Relaxed structures: Cu4CdZnSn2S8

Biaxial strain was applied to Cu4CdZnSn2S8 in the (001) plane. Positive strain is tensile. The atoms and the rest of the lattice relaxed, so that the only stress is the imposed one.

Cu4CdZnSn2S8 (P-42m), relaxed in PBEsol (VASP):
{"group": "P-42m", "cell": {"a": 5.452, "c": 10.822}, "sites": [["Cd", "1a", 0, 0, 0], ["Cu", "4m", 0, 0.5, 0.256], ["S", "4n", 0.2552, 0.2552, 0.8562], ["S", "4n", 0.2574, 0.2574, 0.3679], ["Sn", "1c", 0, 0, 0.5], ["Sn", "1d", 0.5, 0.5, 0], ["Zn", "1b", 0.5, 0.5, 0.5]]}

Cu4CdZnSn2S8 (P-42m), -1% biaxial strain in the (001) plane, relaxed in PBEsol (VASP):
{"group": "P-42m", "cell": {"a": 5.397, "c": 10.962}, "sites": [["Cd", "1a", 0, 0, 0], ["Cu", "4m", 0, 0.5, 0.256], ["S", "4n", 0.255, 0.255, 0.8565], ["S", "4n", 0.2577, 0.2577, 0.3683], ["Sn", "1c", 0, 0, 0.5], ["Sn", "1d", 0.5, 0.5, 0], ["Zn", "1b", 0.5, 0.5, 0.5]]}

Cu4CdZnSn2S8 (P-42m), -0.5% biaxial strain in the (001) plane, relaxed in PBEsol (VASP):
{"group": "P-42m", "cell": {"a": 5.424, "c": 10.892}, "sites": [["Cd", "1a", 0, 0, 0], ["Cu", "4m", 0, 0.5, 0.256], ["S", "4n", 0.2551, 0.2551, 0.8564], ["S", "4n", 0.2576, 0.2576, 0.3681], ["Sn", "1c", 0, 0, 0.5], ["Sn", "1d", 0.5, 0.5, 0], ["Zn", "1b", 0.5, 0.5, 0.5]]}

Cu4CdZnSn2S8 (P-42m), +0.5% biaxial strain in the (001) plane, relaxed in PBEsol (VASP):
{"group": "P-42m", "cell": {"a": 5.479, "c": 10.752}, "sites": [["Cd", "1a", 0, 0, 0], ["Cu", "4m", 0, 0.5, 0.256], ["S", "4n", 0.2553, 0.2553, 0.856], ["S", "4n", 0.2572, 0.2572, 0.3678], ["Sn", "1c", 0, 0, 0.5], ["Sn", "1d", 0.5, 0.5, 0], ["Zn", "1b", 0.5, 0.5, 0.5]]}

Cu4CdZnSn2S8 (P-42m), +1% biaxial strain in the (001) plane, relaxed in PBEsol (VASP):
{"group": "P-42m", "cell": {"a": 5.506, "c": 10.679}, "sites": [["Cd", "1a", 0, 0, 0], ["Cu", "4m", 0, 0.5, 0.2559], ["S", "4n", 0.2554, 0.2554, 0.8558], ["S", "4n", 0.2571, 0.2571, 0.3675], ["Sn", "1c", 0, 0, 0.5], ["Sn", "1d", 0.5, 0.5, 0], ["Zn", "1b", 0.5, 0.5, 0.5]]}

Cu4CdZnSn2S8 (P-42m), +1% biaxial strain in the (001) plane, other dimensions held, relaxed in PBEsol (VASP):
{"group": "P-42m", "cell": {"a": 5.506, "c": 10.826}, "sites": [["Cd", "1a", 0, 0, 0], ["Cu", "4m", 0, 0.5, 0.256], ["S", "4n", 0.2555, 0.2555, 0.8563], ["S", "4n", 0.2569, 0.2569, 0.3679], ["Sn", "1c", 0, 0, 0.5], ["Sn", "1d", 0.5, 0.5, 0], ["Zn", "1b", 0.5, 0.5, 0.5]]}
